Relaxed structures: Ti2InC

A uniaxial stress strained Ti2InC along [0001]. Positive strain is tensile. The atoms and the rest of the lattice relaxed, so that the only stress is the imposed one.

Ti2InC (P63/mmc), relaxed in r2SCAN+SOC (our DFT code):
{"group": "P6_3/mmc", "cell": {"a": 3.131, "c": 14.133}, "sites": [["C", "2a", 0, 0, 0], ["In", "2c", "1/3", "2/3", 0.25], ["Ti", "4f", "1/3", "2/3", 0.5786]]}

Ti2InC (P63/mmc), relaxed in r2SCAN-L (VASP):
{"group": "P6_3/mmc", "cell": {"a": 3.137, "c": 14.146}, "sites": [["C", "2a", 0, 0, 0], ["In", "2c", "1/3", "2/3", 0.25], ["Ti", "4f", "1/3", "2/3", 0.5787]]}

Ti2InC (P63/mmc), -0.75% uniaxial strain along [0001], relaxed in r2SCAN (our DFT code):
{"group": "P6_3/mmc", "cell": {"a": 3.135, "c": 14.032}, "sites": [["C", "2a", 0, 0, 0], ["In", "2c", "1/3", "2/3", 0.25], ["Ti", "4f", "1/3", "2/3", 0.5788]]}

Ti2InC (P63/mmc), -0.75% uniaxial strain along [0001], relaxed in PBEsol (our DFT code):
{"group": "P6_3/mmc", "cell": {"a": 3.111, "c": 13.925}, "sites": [["C", "2a", 0, 0, 0], ["In", "2c", "1/3", "2/3", 0.25], ["Ti", "4f", "1/3", "2/3", 0.579]]}

Ti2InC (P63/mmc), -0.75% uniaxial strain along [0001], relaxed in LDA (VASP):
{"group": "P6_3/mmc", "cell": {"a": 3.09, "c": 13.783}, "sites": [["C", "2a", 0, 0, 0], ["In", "2c", "1/3", "2/3", 0.25], ["Ti", "4f", "1/3", "2/3", 0.5795]]}

Ti2InC (P63/mmc), -0.75% uniaxial strain along [0001], relaxed in r2SCAN+SOC (our DFT code):
{"group": "P6_3/mmc", "cell": {"a": 3.135, "c": 14.027}, "sites": [["C", "2a", 0, 0, 0], ["In", "2c", "1/3", "2/3", 0.25], ["Ti", "4f", "1/3", "2/3", 0.5789]]}

Ti2InC (P63/mmc), -0.75% uniaxial strain along [0001], relaxed in HSE06 (our DFT code):
{"group": "P6_3/mmc", "cell": {"a": 3.119, "c": 14.01}, "sites": [["C", "2a", 0, 0, 0], ["In", "2c", "1/3", "2/3", 0.25], ["Ti", "4f", "1/3", "2/3", 0.5784]]}

Ti2InC (P63/mmc), -1.5% uniaxial strain along [0001], relaxed in r2SCAN (our DFT code):
{"group": "P6_3/mmc", "cell": {"a": 3.139, "c": 13.926}, "sites": [["C", "2a", 0, 0, 0], ["In", "2c", "1/3", "2/3", 0.25], ["Ti", "4f", "1/3", "2/3", 0.5791]]}

Ti2InC (P63/mmc), -1.5% uniaxial strain along [0001], relaxed in PBEsol (our DFT code):
{"group": "P6_3/mmc", "cell": {"a": 3.116, "c": 13.819}, "sites": [["C", "2a", 0, 0, 0], ["In", "2c", "1/3", "2/3", 0.25], ["Ti", "4f", "1/3", "2/3", 0.5792]]}

Ti2InC (P63/mmc), -1.5% uniaxial strain along [0001], relaxed in LDA (VASP):
{"group": "P6_3/mmc", "cell": {"a": 3.094, "c": 13.679}, "sites": [["C", "2a", 0, 0, 0], ["In", "2c", "1/3", "2/3", 0.25], ["Ti", "4f", "1/3", "2/3", 0.5797]]}

Ti2InC (P63/mmc), -1.5% uniaxial strain along [0001], relaxed in r2SCAN+SOC (our DFT code):
{"group": "P6_3/mmc", "cell": {"a": 3.139, "c": 13.921}, "sites": [["C", "2a", 0, 0, 0], ["In", "2c", "1/3", "2/3", 0.25], ["Ti", "4f", "1/3", "2/3", 0.5791]]}

Ti2InC (P63/mmc), -1.5% uniaxial strain along [0001], relaxed in HSE06 (our DFT code):
{"group": "P6_3/mmc", "cell": {"a": 3.122, "c": 13.904}, "sites": [["C", "2a", 0, 0, 0], ["In", "2c", "1/3", "2/3", 0.25], ["Ti", "4f", "1/3", "2/3", 0.5787]]}

Ti2InC (P63/mmc), -2.25% uniaxial strain along [0001], relaxed in r2SCAN (our DFT code):
{"group": "P6_3/mmc", "cell": {"a": 3.143, "c": 13.82}, "sites": [["C", "2a", 0, 0, 0], ["In", "2c", "1/3", "2/3", 0.25], ["Ti", "4f", "1/3", "2/3", 0.5794]]}

Ti2InC (P63/mmc), -2.25% uniaxial strain along [0001], relaxed in PBEsol (our DFT code):
{"group": "P6_3/mmc", "cell": {"a": 3.12, "c": 13.714}, "sites": [["C", "2a", 0, 0, 0], ["In", "2c", "1/3", "2/3", 0.25], ["Ti", "4f", "1/3", "2/3", 0.5795]]}

Ti2InC (P63/mmc), -2.25% uniaxial strain along [0001], relaxed in LDA (VASP):
{"group": "P6_3/mmc", "cell": {"a": 3.098, "c": 13.575}, "sites": [["C", "2a", 0, 0, 0], ["In", "2c", "1/3", "2/3", 0.25], ["Ti", "4f", "1/3", "2/3", 0.58]]}

Ti2InC (P63/mmc), -2.25% uniaxial strain along [0001], relaxed in r2SCAN+SOC (our DFT code):
{"group": "P6_3/mmc", "cell": {"a": 3.143, "c": 13.815}, "sites": [["C", "2a", 0, 0, 0], ["In", "2c", "1/3", "2/3", 0.25], ["Ti", "4f", "1/3", "2/3", 0.5794]]}

Ti2InC (P63/mmc), -2.25% uniaxial strain along [0001], relaxed in r2SCAN-L (VASP):
{"group": "P6_3/mmc", "cell": {"a": 3.149, "c": 13.828}, "sites": [["C", "2a", 0, 0, 0], ["In", "2c", "1/3", "2/3", 0.25], ["Ti", "4f", "1/3", "2/3", 0.5796]]}

Ti2InC (P63/mmc), -2.25% uniaxial strain along [0001], relaxed in HSE06 (our DFT code):
{"group": "P6_3/mmc", "cell": {"a": 3.126, "c": 13.798}, "sites": [["C", "2a", 0, 0, 0], ["In", "2c", "1/3", "2/3", 0.25], ["Ti", "4f", "1/3", "2/3", 0.579]]}

Ti2InC (P63/mmc), -2.25% uniaxial strain along [0001], other dimensions held, relaxed in r2SCAN (our DFT code):
{"group": "P6_3/mmc", "cell": {"a": 3.132, "c": 13.82}, "sites": [["C", "2a", 0, 0, 0], ["In", "2c", "1/3", "2/3", 0.25], ["Ti", "4f", "1/3", "2/3", 0.5795]]}

Ti2InC (P63/mmc), -2.25% uniaxial strain along [0001], other dimensions held, relaxed in PBEsol (our DFT code):
{"group": "P6_3/mmc", "cell": {"a": 3.108, "c": 13.714}, "sites": [["C", "2a", 0, 0, 0], ["In", "2c", "1/3", "2/3", 0.25], ["Ti", "4f", "1/3", "2/3", 0.5796]]}

Ti2InC (P63/mmc), -2.25% uniaxial strain along [0001], other dimensions held, relaxed in LDA (VASP):
{"group": "P6_3/mmc", "cell": {"a": 3.086, "c": 13.575}, "sites": [["C", "2a", 0, 0, 0], ["In", "2c", "1/3", "2/3", 0.25], ["Ti", "4f", "1/3", "2/3", 0.5801]]}

Ti2InC (P63/mmc), -2.25% uniaxial strain along [0001], other dimensions held, relaxed in r2SCAN+SOC (our DFT code):
{"group": "P6_3/mmc", "cell": {"a": 3.131, "c": 13.815}, "sites": [["C", "2a", 0, 0, 0], ["In", "2c", "1/3", "2/3", 0.25], ["Ti", "4f", "1/3", "2/3", 0.5796]]}

Ti2InC (P63/mmc), -2.25% uniaxial strain along [0001], other dimensions held, relaxed in HSE06 (our DFT code):
{"group": "P6_3/mmc", "cell": {"a": 3.115, "c": 13.798}, "sites": [["C", "2a", 0, 0, 0], ["In", "2c", "1/3", "2/3", 0.25], ["Ti", "4f", "1/3", "2/3", 0.5791]]}
